Relaxed structures: Pb2SnSe2Te

Biaxial strain was applied to Pb2SnSe2Te in the (10-10) plane. Positive strain is tensile. Indices refer to the conventional cell of the ordered crystal (P-3m1). The atoms and the rest of the lattice relaxed, so that the only stress is the imposed one.

Pb2SnSe2Te (P-3m1), relaxed in r2SCAN+SOC (our DFT code):
{"group": "P-3m1", "cell": {"a": 4.405, "c": 10.799}, "sites": [["Pb", "2d", "1/3", "2/3", 0.8163], ["Se", "2d", "1/3", "2/3", 0.3476], ["Sn", "1b", 0, 0, 0.5], ["Te", "1a", 0, 0, 0]]}

Pb2SnSe2Te (P-3m1), relaxed in TM (VASP):
{"group": "P-3m1", "cell": {"a": 4.382, "c": 10.682}, "sites": [["Pb", "2d", "1/3", "2/3", 0.8153], ["Se", "2d", "1/3", "2/3", 0.3477], ["Sn", "1b", 0, 0, 0.5], ["Te", "1a", 0, 0, 0]]}

Pb2SnSe2Te (P-3m1), relaxed in HISS (our DFT code):
{"group": "P-3m1", "cell": {"a": 4.396, "c": 10.776}, "sites": [["Pb", "2d", "1/3", "2/3", 0.8168], ["Se", "2d", "1/3", "2/3", 0.3457], ["Sn", "1b", 0, 0, 0.5], ["Te", "1a", 0, 0, 0]]}

Pb2SnSe2Te (P-3m1), relaxed in rev-vdW-DF2 (CP2K):
{"group": "P-3m1", "cell": {"a": 4.47, "c": 10.958}, "sites": [["Pb", "2d", "1/3", "2/3", 0.8164], ["Se", "2d", "1/3", "2/3", 0.3457], ["Sn", "1b", 0, 0, 0.5], ["Te", "1a", 0, 0, 0]]}

Pb2SnSe2Te (P-3m1), +1.5% biaxial strain in the (10-10) plane, relaxed in r2SCAN (our DFT code):
{"group": "C2/m", "cell": {"a": 7.549, "b": 4.481, "c": 10.975, "beta": 90.65}, "sites": [["Pb", "4i", 0.1656, 0.5, 0.1835], ["Se", "4i", 0.1672, 0.5, 0.6538], ["Sn", "2c", 0, 0, 0.5], ["Te", "2a", 0, 0, 0]]}

Pb2SnSe2Te (P-3m1), +1.5% biaxial strain in the (10-10) plane, relaxed in PBEsol (our DFT code):
{"group": "C2/m", "cell": {"a": 7.444, "b": 4.423, "c": 10.835, "beta": 90.74}, "sites": [["Pb", "4i", 0.1659, 0.5, 0.1839], ["Se", "4i", 0.1671, 0.5, 0.6534], ["Sn", "2c", 0, 0, 0.5], ["Te", "2a", 0, 0, 0]]}

Pb2SnSe2Te (P-3m1), +1.5% biaxial strain in the (10-10) plane, relaxed in r2SCAN+SOC (our DFT code):
{"group": "C2/m", "cell": {"a": 7.53, "b": 4.471, "c": 10.962, "beta": 90.65}, "sites": [["Pb", "4i", 0.1654, 0.5, 0.1834], ["Se", "4i", 0.1672, 0.5, 0.6526], ["Sn", "2c", 0, 0, 0.5], ["Te", "2a", 0, 0, 0]]}

Pb2SnSe2Te (P-3m1), +1.5% biaxial strain in the (10-10) plane, relaxed in TM (VASP):
{"group": "C2/m", "cell": {"a": 7.476, "b": 4.448, "c": 10.844, "beta": 90.82}, "sites": [["Pb", "4i", 0.166, 0.5, 0.1842], ["Se", "4i", 0.1671, 0.5, 0.6526], ["Sn", "2c", 0, 0, 0.5], ["Te", "2a", 0, 0, 0]]}

Pb2SnSe2Te (P-3m1), +1.5% biaxial strain in the (10-10) plane, relaxed in HISS (our DFT code):
{"group": "C2/m", "cell": {"a": 7.519, "b": 4.462, "c": 10.938, "beta": 90.61}, "sites": [["Pb", "4i", 0.1654, 0.5, 0.1828], ["Se", "4i", 0.1672, 0.5, 0.6545], ["Sn", "2c", 0, 0, 0.5], ["Te", "2a", 0, 0, 0]]}

Pb2SnSe2Te (P-3m1), +1.5% biaxial strain in the (10-10) plane, relaxed in rev-vdW-DF2 (CP2K):
{"group": "C2/m", "cell": {"a": 7.642, "b": 4.537, "c": 11.122, "beta": 90.66}, "sites": [["Pb", "4i", 0.1657, 0.5, 0.1833], ["Se", "4i", 0.1672, 0.5, 0.6545], ["Sn", "2c", 0, 0, 0.5], ["Te", "2a", 0, 0, 0]]}

Pb2SnSe2Te (P-3m1), +3% biaxial strain in the (10-10) plane, relaxed in r2SCAN (our DFT code):
{"group": "C2/m", "cell": {"a": 7.451, "b": 4.548, "c": 11.138, "beta": 91.27}, "sites": [["Pb", "4i", 0.1645, 0.5, 0.1831], ["Se", "4i", 0.1677, 0.5, 0.654], ["Sn", "2c", 0, 0, 0.5], ["Te", "2a", 0, 0, 0]]}

Pb2SnSe2Te (P-3m1), +3% biaxial strain in the (10-10) plane, relaxed in PBEsol (our DFT code):
{"group": "C2/m", "cell": {"a": 7.34, "b": 4.489, "c": 10.996, "beta": 91.47}, "sites": [["Pb", "4i", 0.1651, 0.5, 0.1835], ["Se", "4i", 0.1675, 0.5, 0.6537], ["Sn", "2c", 0, 0, 0.5], ["Te", "2a", 0, 0, 0]]}

Pb2SnSe2Te (P-3m1), +3% biaxial strain in the (10-10) plane, relaxed in r2SCAN+SOC (our DFT code):
{"group": "C2/m", "cell": {"a": 7.433, "b": 4.537, "c": 11.124, "beta": 91.27}, "sites": [["Pb", "4i", 0.1641, 0.5, 0.183], ["Se", "4i", 0.1677, 0.5, 0.6528], ["Sn", "2c", 0, 0, 0.5], ["Te", "2a", 0, 0, 0]]}

Pb2SnSe2Te (P-3m1), +3% biaxial strain in the (10-10) plane, relaxed in TM (VASP):
{"group": "C2/m", "cell": {"a": 7.353, "b": 4.513, "c": 11.005, "beta": 91.68}, "sites": [["Pb", "4i", 0.1652, 0.5, 0.1838], ["Se", "4i", 0.1676, 0.5, 0.6529], ["Sn", "2c", 0, 0, 0.5], ["Te", "2a", 0, 0, 0]]}

Pb2SnSe2Te (P-3m1), +3% biaxial strain in the (10-10) plane, relaxed in HISS (our DFT code):
{"group": "C2/m", "cell": {"a": 7.427, "b": 4.528, "c": 11.1, "beta": 91.18}, "sites": [["Pb", "4i", 0.1641, 0.5, 0.1825], ["Se", "4i", 0.1677, 0.5, 0.6548], ["Sn", "2c", 0, 0, 0.5], ["Te", "2a", 0, 0, 0]]}

Pb2SnSe2Te (P-3m1), +3% biaxial strain in the (10-10) plane, relaxed in rev-vdW-DF2 (CP2K):
{"group": "C2/m", "cell": {"a": 7.544, "b": 4.604, "c": 11.287, "beta": 91.31}, "sites": [["Pb", "4i", 0.1647, 0.5, 0.1831], ["Se", "4i", 0.1677, 0.5, 0.6547], ["Sn", "2c", 0, 0, 0.5], ["Te", "2a", 0, 0, 0]]}

Pb2SnSe2Te (P-3m1), +4.5% biaxial strain in the (10-10) plane, relaxed in r2SCAN (our DFT code):
{"group": "C2/m", "cell": {"a": 7.355, "b": 4.614, "c": 11.3, "beta": 91.87}, "sites": [["Pb", "4i", 0.1632, 0.5, 0.1828], ["Se", "4i", 0.1682, 0.5, 0.6543], ["Sn", "2c", 0, 0, 0.5], ["Te", "2a", 0, 0, 0]]}

Pb2SnSe2Te (P-3m1), +4.5% biaxial strain in the (10-10) plane, relaxed in PBEsol (our DFT code):
{"group": "C2/m", "cell": {"a": 7.236, "b": 4.554, "c": 11.157, "beta": 92.21}, "sites": [["Pb", "4i", 0.1642, 0.5, 0.1832], ["Se", "4i", 0.168, 0.5, 0.654], ["Sn", "2c", 0, 0, 0.5], ["Te", "2a", 0, 0, 0]]}

Pb2SnSe2Te (P-3m1), +4.5% biaxial strain in the (10-10) plane, relaxed in r2SCAN+SOC (our DFT code):
{"group": "C2/m", "cell": {"a": 7.336, "b": 4.603, "c": 11.287, "beta": 91.87}, "sites": [["Pb", "4i", 0.1627, 0.5, 0.1827], ["Se", "4i", 0.1682, 0.5, 0.6531], ["Sn", "2c", 0, 0, 0.5], ["Te", "2a", 0, 0, 0]]}

Pb2SnSe2Te (P-3m1), +4.5% biaxial strain in the (10-10) plane, relaxed in TM (VASP):
{"group": "C2/m", "cell": {"a": 7.236, "b": 4.579, "c": 11.167, "beta": 92.52}, "sites": [["Pb", "4i", 0.1644, 0.5, 0.1834], ["Se", "4i", 0.168, 0.5, 0.6533], ["Sn", "2c", 0, 0, 0.5], ["Te", "2a", 0, 0, 0]]}

Pb2SnSe2Te (P-3m1), +4.5% biaxial strain in the (10-10) plane, relaxed in HISS (our DFT code):
{"group": "C2/m", "cell": {"a": 7.349, "b": 4.594, "c": 11.261, "beta": 91.66}, "sites": [["Pb", "4i", 0.1627, 0.5, 0.1822], ["Se", "4i", 0.1683, 0.5, 0.6551], ["Sn", "2c", 0, 0, 0.5], ["Te", "2a", 0, 0, 0]]}

Pb2SnSe2Te (P-3m1), +4.5% biaxial strain in the (10-10) plane, relaxed in rev-vdW-DF2 (CP2K):
{"group": "C2/m", "cell": {"a": 7.446, "b": 4.671, "c": 11.452, "beta": 91.94}, "sites": [["Pb", "4i", 0.1636, 0.5, 0.1828], ["Se", "4i", 0.1683, 0.5, 0.655], ["Sn", "2c", 0, 0, 0.5], ["Te", "2a", 0, 0, 0]]}

Pb2SnSe2Te (P-3m1), +4.5% biaxial strain in the (10-10) plane, other dimensions held, relaxed in r2SCAN (our DFT code):
{"group": "C2/m", "cell": {"a": 7.647, "b": 4.614, "c": 11.299, "beta": 90.0}, "sites": [["Pb", "4i", 0.1635, 0.5, 0.8173], ["Se", "4i", 0.1678, 0.5, 0.3454], ["Sn", "2c", 0, 0, 0.5], ["Te", "2a", 0, 0, 0]]}

Pb2SnSe2Te (P-3m1), +4.5% biaxial strain in the (10-10) plane, other dimensions held, relaxed in PBEsol (our DFT code):
{"group": "C2/m", "cell": {"a": 7.548, "b": 4.554, "c": 11.155, "beta": 90.0}, "sites": [["Pb", "4i", 0.1644, 0.5, 0.8169], ["Se", "4i", 0.1676, 0.5, 0.3458], ["Sn", "2c", 0, 0, 0.5], ["Te", "2a", 0, 0, 0]]}

Pb2SnSe2Te (P-3m1), +4.5% biaxial strain in the (10-10) plane, other dimensions held, relaxed in r2SCAN+SOC (our DFT code):
{"group": "C2/m", "cell": {"a": 7.63, "b": 4.603, "c": 11.286, "beta": 90.0}, "sites": [["Pb", "4i", 0.1631, 0.5, 0.8173], ["Se", "4i", 0.1676, 0.5, 0.3467], ["Sn", "2c", 0, 0, 0.5], ["Te", "2a", 0, 0, 0]]}

Pb2SnSe2Te (P-3m1), +4.5% biaxial strain in the (10-10) plane, other dimensions held, relaxed in TM (VASP):
{"group": "C2/m", "cell": {"a": 7.59, "b": 4.579, "c": 11.164, "beta": 90.0}, "sites": [["Pb", "4i", 0.1645, 0.5, 0.8166], ["Se", "4i", 0.1676, 0.5, 0.3464], ["Sn", "2c", 0, 0, 0.5], ["Te", "2a", 0, 0, 0]]}

Pb2SnSe2Te (P-3m1), +4.5% biaxial strain in the (10-10) plane, other dimensions held, relaxed in HISS (our DFT code):
{"group": "C2/m", "cell": {"a": 7.614, "b": 4.594, "c": 11.261, "beta": 90.0}, "sites": [["Pb", "4i", 0.163, 0.5, 0.8179], ["Se", "4i", 0.1679, 0.5, 0.3446], ["Sn", "2c", 0, 0, 0.5], ["Te", "2a", 0, 0, 0]]}

Pb2SnSe2Te (P-3m1), +4.5% biaxial strain in the (10-10) plane, other dimensions held, relaxed in rev-vdW-DF2 (CP2K):
{"group": "C2/m", "cell": {"a": 7.742, "b": 4.671, "c": 11.451, "beta": 90.0}, "sites": [["Pb", "4i", 0.1641, 0.5, 0.8173], ["Se", "4i", 0.1678, 0.5, 0.3448], ["Sn", "2c", 0, 0, 0.5], ["Te", "2a", 0, 0, 0]]}
